Computed properties of PtCu2Al (C2/m)

The starting structure is that of Cu (Fm-3m), with 1/4 of the Cu replaced by Al and 1/4 of the Cu replaced by Pt in one ordered arrangement.

Structure relaxed by PBE in the program GPAW.

Computing times, on virtual CPUs of a shared server
Method | k-points | One run
PBE (GPAW) | 15×15×10 | 2.3 min on 8 CPUs
One run is the wall time to compute the 4-atom cell from scratch, at fixed geometry with those k-points, plus any analysis of its bands, orbitals and charges, which differs between methods.

A machine-learned potential finds that this structure, once disturbed, distorts and gains at least 7 meV per atom. The density of states is a broadened average over interpolated bands, and can be 20% or more from the value at the Fermi level itself. The Fermi velocity is from interpolated bands, which at times puts it 10 to 20% too low. The k-mesh alone can make changes of about 3% in the density of states, so its trend here is hardly resolved.

data_PtCu2Al
_symmetry_space_group_name_H-M 'C2/m'
_symmetry_Int_Tables_number 12
_cell_length_a 9.193
_cell_length_b 2.801
_cell_length_c 4.38
_cell_angle_alpha 90
_cell_angle_beta 105.6
_cell_angle_gamma 90
loop_
_atom_site_label
_atom_site_fract_x
_atom_site_fract_y
_atom_site_fract_z
Al1 0 0 0
Cu1 0.7438 0 0.2445
Pt1 0 0.5 0.5

Formation energy (eV/atom): PBE gives −0.411
Volume per atom (Å³): PBE gives 13.58
Density of states at E_F (states/eV per atom): PBE gives 0.30
Mean Fermi velocity (10⁵ m/s): PBE gives 8.3

It has no band gap in PBE, and the states at the Fermi level are mainly Pt d and Cu d. The machine-learned potential SevenNet-l3i5 has no result, as it relaxes the parent to another structure. The force field EAM has no result, as it relaxes the parent to another structure.